Mo2S3Te (Ima2)

Mo2S3Te was derived from Sn2S3Te (Ima2; itself made from SnS2 by substitution) by replacing Sn by Mo.

Structure relaxed by PBE in the program GPAW. Relaxed separately: the machine-learned potential MACE-MPA-0.

Computing times, on virtual CPUs of a shared server
Method | k-points | One run
PBE (GPAW) | 5×5×5 | 3.1 min on 8 CPUs
MACE-MPA-0 | n/a | under 1 s on 1 CPU
One run is the wall time to compute the 12-atom cell from scratch, at fixed geometry with those k-points, plus any analysis of its bands, orbitals and charges, which differs between methods.

A machine-learned potential finds that this structure, once disturbed, distorts and gains at least 7 meV per atom. The density of states is a broadened average over interpolated bands, and can be 20% or more from the value at the Fermi level itself. The formation energy's elemental references include the S8 molecule.

data_Mo2S3Te
_symmetry_space_group_name_H-M 'Ima2'
_symmetry_Int_Tables_number 46
_cell_length_a 6.553
_cell_length_b 10.182
_cell_length_c 7.279
_cell_angle_alpha 90
_cell_angle_beta 90
_cell_angle_gamma 90
loop_
_atom_site_label
_atom_site_fract_x
_atom_site_fract_y
_atom_site_fract_z
S1 0.75 0.0226 0.4666
S2 0.0027 0.2661 0.2637
Mo1 0.25 0.2953 0.0394
Mo2 0 0 0.6995
Te1 0.25 0.017 0.0171

Formation energy (eV/atom): PBE gives −0.522, MACE-MPA-0 gives −0.483
Volume per atom (Å³): PBE gives 20.24, MACE-MPA-0 gives 20.31
Density of states within 0.4 eV of E_F (states/eV per atom): PBE gives 0.46

It has no band gap in PBE, and the states at the Fermi level are mainly Mo d.

At 0 K, MACE-MPA-0 finds it unstable, with imaginary vibration at the zone centre (down to 32i cm⁻¹).